Relaxed structures: PtCuSn2

Films of PtCuSn2 with (010) faces were cut to different thicknesses. Each has the bulk's composition, and bare surfaces. Indices refer to the conventional cell of the ordered crystal (Pnnm). On the hexagonal axes of the simpler crystal in which Cu and Pt aren't told apart, (010) is of the type {10-10}. The in-plane lattice was held at the bulk's, and all atoms relaxed.

PtCuSn2 (Pnnm), relaxed in PBE (GPAW):
{"group": "Pnnm", "cell": {"a": 5.311, "b": 7.098, "c": 4.247}, "sites": [["Cu", "2d", 0, 0.5, 0.5], ["Pt", "2a", 0, 0, 0], ["Sn", "4g", 0.2404, 0.6566, 0]]}

The (010) surface of PtCuSn2 (Pnnm), 3.6 Å film, relaxed in PBE (GPAW):
4
Lattice="4.2465 0 0 0 5.3113 0 0 0 15.2512" pbc="T T F"
Sn 0 1.309 6.728
Cu 2.123 0 7.626
Pt 2.123 2.656 7.626
Sn 0 4.003 8.523

The (010) surface of PtCuSn2 (Pnnm), 7.1 Å film, relaxed in PBE (GPAW):
8
Lattice="4.2465 0 0 0 5.3113 0 0 0 18.8195" pbc="T T F"
Sn 0 1.358 6.664
Cu 2.123 5.283 7.642
Pt 2.123 2.595 7.77
Sn 0 4.043 8.632
Sn 2.123 1.387 10.188
Pt 0 5.251 11.049
Cu 0 2.627 11.177
Sn 2.123 4.014 12.156

The (010) surface of PtCuSn2 (Pnnm), 10.7 Å film, relaxed in PBE (GPAW):
12
Lattice="4.2465 0 0 0 5.3113 0 0 0 22.3877" pbc="T T F"
Sn 0 1.484 6.553
Cu 2.123 0.048 7.56
Pt 2.123 2.7 7.728
Sn 0 4.154 8.681
Sn 2.123 1.372 10.071
Pt 0 0 11.194
Cu 0 2.656 11.194
Sn 2.123 3.939 12.317
Sn 0 1.157 13.707
Pt 2.123 2.611 14.66
Cu 2.123 5.263 14.828
Sn 0 3.827 15.835

The (010) surface of PtCuSn2 (Pnnm), 14.3 Å film, relaxed in PBE (GPAW):
16
Lattice="4.2465 0 0 0 5.3113 0 0 0 25.956" pbc="T T F"
Sn 0 1.452 6.582
Cu 2.123 5.307 7.58
Pt 2.123 2.635 7.77
Sn 0 4.108 8.678
Sn 2.123 1.302 10.114
Cu 0 2.628 11.163
Pt 0 5.247 11.202
Sn 2.123 3.877 12.341
Sn 0 1.221 13.615
Pt 2.123 2.591 14.754
Cu 2.123 5.283 14.792
Sn 0 3.958 15.842
Sn 2.123 1.452 17.278
Pt 0 5.291 18.186
Cu 0 2.652 18.376
Sn 2.123 4.108 19.374
